Crystal record: K3NiV2O8 (P-3m1)

The starting structure is that of K3V3O8 (P-3m1), with the V on one of its sites replaced by Ni.

Method
VASP relaxed the atoms and the lattice in PBE+U, with PBE PAW potentials (O, K_sv, V_pv, Ni_pv), a 520 eV cutoff, Gaussian smearing of 0.05 eV, U = 3.25 eV on V d, U = 6.2 eV on Ni d and 5×5×3 k-points along the computed cell's own vectors. r2SCAN was run once at that geometry, with no U, from the same starting spins. The spins are collinear and spin–orbit coupling is left out, so no moment has an orbital part. An atom's moment is the part within a sphere round it, so the atoms' moments needn't add up to the cell's. In a test, such moments on V to Ni lay typically 0.2 to 0.4 μB from measured ordered moments. In a test, a search of spin orders like the one below ended with antiparallel spins for three in four known antiferromagnets, and with parallel ones for seven in eight ferromagnets.

Computing times, on virtual CPUs of a shared Intel Xeon server
Method | k-points | Work | Runs | Total CPU time
PBE+U (VASP) | 5×5×3 | 1 cell of 14 atoms, relaxed | 17 | 49 h
r2SCAN (VASP) | 5×5×3 | 1 cell of 14 atoms, fixed geometry | 1 | 15 min
A total includes any relaxation, mostly from another method's geometry, and further runs for band edges, spin states, other properties or references, whose cells and meshes can differ.

In a metal, r2SCAN tends to overstate moments. The PBE+U formation energy is against the pure elements, each relaxed by the same method but with no U on V or Ni. It includes the fitted corrections of Wang et al. (2021) that the Materials Project uses: −0.687 eV for each O, −1.700 eV for each V and −2.541 eV for each Ni. In a test on known compounds, such values lay typically 0.05 eV per atom from measured enthalpies, and over 0.18 in one case of ten. It doesn't show whether the crystal is stable against other compounds.

Structure
The crystal is trigonal (P-3m1). Its 14-atom cell in fractional coordinates:
a, b, c = 5.773, 5.773, 7.556 Å; α, β, γ = 90°, 90°, 120°
O 0.3333 0.6667 0.973
O 0.6667 0.3333 0.027
O 0.3382 0.1691 0.3346
O 0.8309 0.1691 0.3346
O 0.8309 0.6618 0.3346
O 0.1691 0.3382 0.6654
O 0.1691 0.8309 0.6654
O 0.6618 0.8309 0.6654
K 0 0 0
K 0.3333 0.6667 0.3204
K 0.6667 0.3333 0.6796
V 0.3333 0.6667 0.7463
V 0.6667 0.3333 0.2537
Ni 0 0 0.5

Spin moments in μB, in the same order of atoms:
PBE+U: 0.17 0.17 0.12 0.12 0.12 0.12 0.12 0.12 0.00 0.00 0.00 −0.03 −0.03 1.81
r2SCAN: 0.16 0.16 0.12 0.12 0.12 0.12 0.12 0.12 0.00 0.00 0.00 −0.02 −0.02 1.90

Results
Net spin moment of the 14-atom cell: PBE+U gives 3.00 μB, r2SCAN gives 3.00 μB
Formation energy: PBE+U gives −2.104 eV/atom
Volume: PBE+U gives 15.58 Å³ per atom

In PBE+U the state given has parallel spins, and no gap or one of under 0.1 eV. Its spins started with sizes of 3 μB on V and 3 μB on Ni. The crystal was first relaxed from a start with parallel spins, and two other patterns of signs were then tried at that geometry. The first state is the one given. The nearest other had antiparallel spins that cancel, and lay 17 meV per atom of Ni above it. An order that wasn't tried may lie lower. The relaxation kept the symmetry of the atoms and their starting spins. Any distortions of under 0.02 Å were then averaged out.